Relaxed structures: Mg3SbBi

One point defect at a time was put into strained Mg3SbBi: Bi interstitial; O interstitial. The perfect cell has 45 atoms. Its lattice was held, and the atoms relaxed.

A neutral Bi interstitial in Mg3SbBi (P3m1), under -0.8% of biaxial strain in the (0001) plane, 45-atom cell, relaxed in PBEsol:
{"group": "R3m", "cell": {"a": 13.699, "c": 21.881}, "sites": [["Bi", "3a", 0, 0, 0.5029], ["Bi", "9b", 0.2161, 0.1081, 0.927], ["Bi", "9b", 0.2196, 0.4391, 0.2665], ["Bi", "9b", 0.2212, 0.1106, 0.2596], ["Mg", "3a", 0, 0, 0.0035], ["Mg", "3a", 0, 0, 0.3353], ["Mg", "3a", 0, 0, 0.6701], ["Mg", "9b", 0.1008, 0.5504, 0.2101], ["Mg", "9b", 0.1084, 0.5542, 0.5402], ["Mg", "9b", 0.1111, 0.5555, 0.8748], ["Mg", "9b", 0.2193, 0.4387, 0.1189], ["Mg", "9b", 0.2205, 0.1102, 0.788], ["Mg", "9b", 0.2216, 0.4433, 0.7898], ["Mg", "18c", 0.0052, 0.3382, 0.6683], ["Sb", "9b", 0.1052, 0.5526, 0.0686], ["Sb", "9b", 0.1094, 0.2188, 0.0741], ["Sb", "9b", 0.1107, 0.5554, 0.408]]}

A neutral O interstitial in Mg3SbBi (P3m1), under -0.8% of biaxial strain in the (0001) plane, 45-atom cell, relaxed in PBEsol:
46
Lattice="0 7.9092 7.2935 -6.8495 3.9546 -7.2935 -6.8495 -3.9546 7.2935" pbc="T T T"
Mg -4.527 2.564 -4.686
Mg -9.135 2.731 -4.579
Mg -6.73 6.447 -4.598
Bi -4.405 2.697 -1.681
Bi -9.135 2.675 -1.613
Bi -6.643 6.334 -1.643
Mg -4.464 0.026 -0.003
Mg -0.107 0.026 -0.003
Mg -11.49 3.846 0.042
Mg -6.779 3.846 0.042
Mg -9.135 7.742 0.023
Mg -4.875 8.013 0.063
Mg -2.285 4.043 0.208
Sb -11.436 1.185 1.449
Sb -6.834 1.185 1.449
Sb -2.285 1.389 1.641
Sb -4.649 5.143 1.716
Sb -9.135 5.296 1.671
Sb -6.918 9.26 1.672
Mg -9.135 2.588 2.281
Mg -6.893 -1.391 2.607
Mg -4.69 2.493 2.696
Mg -2.285 6.354 2.703
Mg -11.435 6.613 2.711
Mg -6.835 6.613 2.711
O -9.135 2.017 4.137
Mg -10.946 1.334 4.377
Mg -7.324 1.334 4.377
Mg -2.285 1.396 4.581
Mg -13.631 5.076 4.602
Mg -4.639 5.076 4.602
Mg -9.135 5.361 4.609
Mg -6.791 9.329 4.597
Bi -7.015 -1.257 5.612
Bi -4.777 2.379 5.65
Bi -2.285 6.348 5.71
Bi -11.497 6.678 5.683
Bi -6.773 6.678 5.683
Bi -9.135 3.076 6.386
Mg -9.135 7.821 7.229
Mg -6.545 4.058 7.356
Sb -9.135 5.046 8.887
Sb -6.771 1.188 9.009
Sb -4.502 5.305 8.965
Mg -9.135 5.026 11.853
Mg -4.629 5.375 11.891
